Relaxed structures: CoAl

Biaxial strain was applied to CoAl in the (010) plane. Positive strain is tensile. Indices refer to the conventional cell of the ordered crystal (Cm). The atoms and the rest of the lattice relaxed, so that the only stress is the imposed one.

CoAl (Cm), spin-polarized, relaxed in PBEsol (GPAW):
{"group": "Cm", "cell": {"a": 8.869, "b": 2.707, "c": 6.199, "beta": 107.94}, "sites": [["Al", "2a", 0.1573, 0.5, 0.3719], ["Al", "2a", 0.3201, 0, 0.1236], ["Al", "2a", 0.3734, 0, 0.7219], ["Co", "2a", 0.0308, 0, 0.0396], ["Co", "2a", 0.1599, 0.5, 0.7826], ["Co", "2a", 0.4585, 0.5, 0.4603]]}

CoAl (Cm), -2% biaxial strain in the (010) plane, spin-polarized, relaxed in PBEsol (GPAW):
{"group": "Cm", "cell": {"a": 8.691, "b": 2.758, "c": 6.075, "beta": 107.94}, "sites": [["Al", "2a", 0.157, 0.5, 0.3685], ["Al", "2a", 0.3204, 0, 0.1262], ["Al", "2a", 0.3713, 0, 0.7195], ["Co", "2a", 0.0278, 0, 0.037], ["Co", "2a", 0.1626, 0.5, 0.7848], ["Co", "2a", 0.4609, 0.5, 0.464]]}

CoAl (Cm), -1% biaxial strain in the (010) plane, spin-polarized, relaxed in PBEsol (GPAW):
{"group": "Cm", "cell": {"a": 8.78, "b": 2.731, "c": 6.137, "beta": 107.94}, "sites": [["Al", "2a", 0.1572, 0.5, 0.3703], ["Al", "2a", 0.3202, 0, 0.1248], ["Al", "2a", 0.3725, 0, 0.7209], ["Co", "2a", 0.0293, 0, 0.0385], ["Co", "2a", 0.1612, 0.5, 0.7835], ["Co", "2a", 0.4596, 0.5, 0.462]]}

CoAl (Cm), +1% biaxial strain in the (010) plane, spin-polarized, relaxed in PBEsol (GPAW):
{"group": "Cm", "cell": {"a": 8.957, "b": 2.686, "c": 6.261, "beta": 107.94}, "sites": [["Al", "2a", 0.1573, 0.5, 0.3733], ["Al", "2a", 0.3201, 0, 0.1226], ["Al", "2a", 0.3742, 0, 0.7227], ["Co", "2a", 0.0321, 0, 0.0404], ["Co", "2a", 0.1588, 0.5, 0.7821], ["Co", "2a", 0.4574, 0.5, 0.4588]]}

CoAl (Cm), +2% biaxial strain in the (010) plane, spin-polarized, relaxed in PBEsol (GPAW):
{"group": "Cm", "cell": {"a": 9.046, "b": 2.667, "c": 6.323, "beta": 107.94}, "sites": [["Al", "2a", 0.1571, 0.5, 0.3744], ["Al", "2a", 0.3203, 0, 0.1218], ["Al", "2a", 0.3749, 0, 0.7232], ["Co", "2a", 0.0334, 0, 0.041], ["Co", "2a", 0.1576, 0.5, 0.782], ["Co", "2a", 0.4566, 0.5, 0.4575]]}

CoAl (Cm), +2% biaxial strain in the (010) plane, other dimensions held, spin-polarized, relaxed in PBEsol (GPAW):
{"group": "Cm", "cell": {"a": 9.046, "b": 2.707, "c": 6.323, "beta": 107.94}, "sites": [["Al", "2a", 0.1565, 0.5, 0.373], ["Al", "2a", 0.3205, 0, 0.1228], ["Al", "2a", 0.3748, 0, 0.7228], ["Co", "2a", 0.0324, 0, 0.0403], ["Co", "2a", 0.1584, 0.5, 0.7823], ["Co", "2a", 0.4574, 0.5, 0.4587]]}
